Relaxed structures: Cs2MnFeS4

Biaxial strain was applied to Cs2MnFeS4 in the (001) plane. Positive strain is tensile. Indices refer to the conventional cell of the ordered crystal (Imm2). The atoms and the rest of the lattice relaxed, so that the only stress is the imposed one.

Cs2MnFeS4 (Imm2), -1% biaxial strain in the (001) plane, spin-polarized, not the ground state, relaxed in PBE (GPAW):
{"group": "Imm2", "cell": {"a": 7.131, "b": 12.029, "c": 5.459}, "sites": [["Cs", "4d", 0, 0.3253, 0.4934], ["Fe", "2a", 0, 0, 0.2534], ["Mn", "2a", 0, 0, 0.7506], ["S", "4c", 0.2397, 0, 0.5104], ["S", "4d", 0, 0.1418, 0.9942]]}

Cs2MnFeS4 (Imm2), -2% biaxial strain in the (001) plane, spin-polarized, not the ground state, relaxed in PBE (GPAW):
{"group": "Imm2", "cell": {"a": 7.059, "b": 11.908, "c": 5.473}, "sites": [["Cs", "4d", 0, 0.3253, 0.4938], ["Fe", "2a", 0, 0, 0.2533], ["Mn", "2a", 0, 0, 0.7504], ["S", "4c", 0.2416, 0, 0.5102], ["S", "4d", 0, 0.1429, 0.9941]]}

Cs2MnFeS4 (Imm2), -3% biaxial strain in the (001) plane, spin-polarized, not the ground state, relaxed in PBE (GPAW):
{"group": "Imm2", "cell": {"a": 6.987, "b": 11.786, "c": 5.488}, "sites": [["Cs", "4d", 0, 0.3251, 0.4941], ["Fe", "2a", 0, 0, 0.2532], ["Mn", "2a", 0, 0, 0.7502], ["S", "4c", 0.2436, 0, 0.5101], ["S", "4d", 0, 0.1441, 0.9941]]}

Cs2MnFeS4 (Imm2), -3% biaxial strain in the (001) plane, other dimensions held, spin-polarized, not the ground state, relaxed in PBE (GPAW):
{"group": "Imm2", "cell": {"a": 6.987, "b": 11.786, "c": 5.447}, "sites": [["Cs", "4d", 0, 0.326, 0.4947], ["Fe", "2a", 0, 0, 0.2529], ["Mn", "2a", 0, 0, 0.7501], ["S", "4c", 0.2442, 0, 0.5095], ["S", "4d", 0, 0.1444, 0.9943]]}
